Relaxed structures: W5Mo

Films of W5Mo with (110) faces were cut to different thicknesses. Each has the bulk's composition, and bare surfaces. The in-plane lattice was held at the bulk's, and all atoms relaxed.

W5Mo (P4/mmm), relaxed in r2SCAN+SOC:
{"group": "P4/mmm", "cell": {"a": 3.165, "c": 9.504}, "sites": [["Mo", "1d", 0.5, 0.5, 0.5], ["W", "1a", 0, 0, 0], ["W", "2g", 0, 0, 0.334], ["W", "2h", 0.5, 0.5, 0.167]]}

The (110) surface of W5Mo (P4/mmm), 4.5 Å film, relaxed in r2SCAN:
12
Lattice="9.508 0 0 0 4.473 0 0 0 15.2259" pbc="T T F"
W 1.578 0 6.565
Mo 4.754 0 6.561
W 7.93 0 6.565
W 0 2.237 6.6
W 3.166 2.237 6.624
W 6.342 2.237 6.624
W 0 0 8.626
W 3.166 0 8.602
W 6.342 0 8.602
W 1.578 2.237 8.661
Mo 4.754 2.237 8.665
W 7.93 2.237 8.661

The (110) surface of W5Mo (P4/mmm), 4.5 Å film, relaxed in PBEsol:
12
Lattice="9.4603 0 0 0 4.4518 0 0 0 15.2259" pbc="T T F"
W 1.569 0 6.569
Mo 4.73 0 6.572
W 7.891 0 6.569
W 0 2.226 6.607
W 3.151 2.226 6.631
W 6.309 2.226 6.631
W 0 0 8.619
W 3.151 0 8.595
W 6.309 0 8.595
W 1.569 2.226 8.657
Mo 4.73 2.226 8.654
W 7.891 2.226 8.657

The (110) surface of W5Mo (P4/mmm), 4.5 Å film, relaxed in r2SCAN+SOC:
12
Lattice="9.504 0 0 0 4.476 0 0 0 15.2259" pbc="T T F"
W 1.577 0 6.568
Mo 4.752 0 6.56
W 7.927 0 6.568
W 0 2.238 6.595
W 3.167 2.238 6.62
W 6.337 2.238 6.62
W 0 0 8.631
W 3.167 0 8.606
W 6.337 0 8.606
W 1.577 2.238 8.658
Mo 4.752 2.238 8.666
W 7.927 2.238 8.658

The (110) surface of W5Mo (P4/mmm), 6.7 Å film, relaxed in r2SCAN:
18
Lattice="9.508 0 0 0 4.473 0 0 0 17.4518" pbc="T T F"
Mo 4.754 0 6.529
W 1.585 0 6.555
W 7.923 0 6.555
W 0 2.237 6.562
W 3.16 2.237 6.585
W 6.348 2.237 6.585
W 0 0 8.726
W 3.176 0 8.726
W 6.332 0 8.726
W 1.586 2.237 8.726
Mo 4.754 2.237 8.726
W 7.922 2.237 8.726
W 1.585 0 10.897
Mo 4.754 0 10.923
W 7.923 0 10.897
W 0 2.237 10.889
W 3.16 2.237 10.867
W 6.348 2.237 10.867

The (110) surface of W5Mo (P4/mmm), 6.7 Å film, relaxed in PBEsol:
18
Lattice="9.4603 0 0 0 4.4518 0 0 0 17.4518" pbc="T T F"
W 1.578 0 6.569
Mo 4.73 0 6.551
W 7.882 0 6.569
W 0 2.226 6.57
W 3.147 2.226 6.593
W 6.313 2.226 6.593
W 0 0 8.726
W 3.161 0 8.726
W 6.299 0 8.726
W 1.579 2.226 8.726
Mo 4.73 2.226 8.726
W 7.882 2.226 8.726
W 1.578 0 10.883
Mo 4.73 0 10.9
W 7.882 0 10.883
W 0 2.226 10.882
W 3.147 2.226 10.859
W 6.313 2.226 10.859

The (110) surface of W5Mo (P4/mmm), 6.7 Å film, relaxed in r2SCAN+SOC:
18
Lattice="9.504 0 0 0 4.476 0 0 0 17.4518" pbc="T T F"
Mo 4.752 0 6.527
W 1.585 0 6.554
W 7.919 0 6.554
W 0 2.238 6.557
W 3.159 2.238 6.581
W 6.345 2.238 6.581
W 0 0 8.726
W 3.176 0 8.726
W 6.328 0 8.726
W 1.585 2.238 8.726
Mo 4.752 2.238 8.726
W 7.919 2.238 8.726
W 1.585 0 10.898
Mo 4.752 0 10.924
W 7.919 0 10.898
W 0 2.238 10.894
W 3.159 2.238 10.871
W 6.345 2.238 10.871

The (110) surface of W5Mo (P4/mmm), 8.9 Å film, relaxed in r2SCAN:
24
Lattice="9.508 0 0 0 4.473 0 0 0 19.6776" pbc="T T F"
W 1.58 0 6.547
Mo 4.754 0 6.529
W 7.928 0 6.547
W 0 2.237 6.554
W 3.154 2.237 6.572
W 6.354 2.237 6.572
W 0 0 8.71
W 3.177 0 8.708
W 6.331 0 8.708
W 1.589 2.237 8.716
Mo 4.754 2.237 8.712
W 7.919 2.237 8.716
W 1.589 0 10.962
Mo 4.754 0 10.965
W 7.919 0 10.962
W 0 2.237 10.968
W 3.177 2.237 10.969
W 6.331 2.237 10.969
W 0 0 13.124
W 3.154 0 13.106
W 6.354 0 13.106
W 1.58 2.237 13.131
Mo 4.754 2.237 13.149
W 7.928 2.237 13.131

The (110) surface of W5Mo (P4/mmm), 8.9 Å film, relaxed in PBEsol:
24
Lattice="9.4603 0 0 0 4.4518 0 0 0 19.6776" pbc="T T F"
W 1.574 0 6.561
Mo 4.73 0 6.553
W 7.887 0 6.561
W 0 2.226 6.567
W 3.142 2.226 6.583
W 6.318 2.226 6.583
W 0 0 8.717
W 3.162 0 8.717
W 6.299 0 8.717
W 1.582 2.226 8.723
Mo 4.73 2.226 8.721
W 7.879 2.226 8.723
W 1.582 0 10.954
Mo 4.73 0 10.957
W 7.879 0 10.954
W 0 2.226 10.96
W 3.162 2.226 10.961
W 6.299 2.226 10.961
W 0 0 13.111
W 3.142 0 13.094
W 6.318 0 13.094
W 1.574 2.226 13.116
Mo 4.73 2.226 13.125
W 7.887 2.226 13.116

The (110) surface of W5Mo (P4/mmm), 8.9 Å film, relaxed in r2SCAN+SOC:
24
Lattice="9.504 0 0 0 4.476 0 0 0 19.6776" pbc="T T F"
W 1.579 0 6.547
Mo 4.752 0 6.524
W 7.925 0 6.547
W 0 2.238 6.551
W 3.155 2.238 6.57
W 6.349 2.238 6.57
W 0 0 8.712
W 3.176 0 8.709
W 6.328 0 8.709
W 1.588 2.238 8.717
Mo 4.752 2.238 8.714
W 7.916 2.238 8.717
W 1.588 0 10.961
Mo 4.752 0 10.964
W 7.916 0 10.961
W 0 2.238 10.966
W 3.176 2.238 10.969
W 6.328 2.238 10.969
W 0 0 13.126
W 3.155 0 13.108
W 6.349 0 13.108
W 1.579 2.238 13.131
W 7.925 2.238 13.131
Mo 4.752 2.238 13.153
